Relaxed structures: ScIn3

Films of ScIn3 with (111) faces were cut to different thicknesses. Each has the bulk's composition, and bare surfaces. The in-plane lattice was held at the bulk's, and all atoms relaxed.

ScIn3 (Pm-3m), relaxed in PBEsol (GPAW):
{"group": "Pm-3m", "cell": {"a": 4.439}, "sites": [["In", "3c", 0, 0.5, 0.5], ["Sc", "1a", 0, 0, 0]]}

The (111) surface of ScIn3 (Pm-3m), 5.1 Å film, relaxed in PBEsol (GPAW):
8
Lattice="6.278 0 0 -3.139 5.4369 0 0 0 15.5727" pbc="T T F"
In 0 1.728 6.375
In -1.642 4.573 6.375
In 1.642 4.573 6.375
Sc 3.139 1.812 6.878
Sc 0 3.625 8.694
In 1.497 0.864 9.198
In 4.781 0.864 9.198
In 3.139 3.709 9.198

The (111) surface of ScIn3 (Pm-3m), 7.7 Å film, relaxed in PBEsol (GPAW):
12
Lattice="6.278 0 0 -3.139 5.4369 0 0 0 18.1453" pbc="T T F"
In 0 1.803 6.347
In -1.577 4.535 6.347
In 1.577 4.535 6.347
Sc 3.139 1.812 6.664
In 1.569 0.906 9.073
In 4.708 0.906 9.073
Sc 0 3.625 9.073
In 3.139 3.625 9.073
Sc 0 0 11.482
In 3.139 0.009 11.798
In 1.577 2.714 11.798
In 4.701 2.714 11.798

The (111) surface of ScIn3 (Pm-3m), 10.3 Å film, relaxed in PBEsol (GPAW):
16
Lattice="6.278 0 0 -3.139 5.4369 0 0 0 20.718" pbc="T T F"
In 0 1.823 6.301
In -1.56 4.525 6.301
In 1.56 4.525 6.301
Sc 3.139 1.812 6.626
In 1.553 0.896 9.016
In 4.725 0.896 9.016
In 3.139 3.644 9.016
Sc 0 3.625 9.198
Sc 0 0 11.52
In -1.553 2.728 11.702
In 1.553 2.728 11.702
In 0 5.418 11.702
Sc 3.139 1.812 14.092
In 0 1.801 14.417
In -1.579 4.536 14.417
In 1.579 4.536 14.417
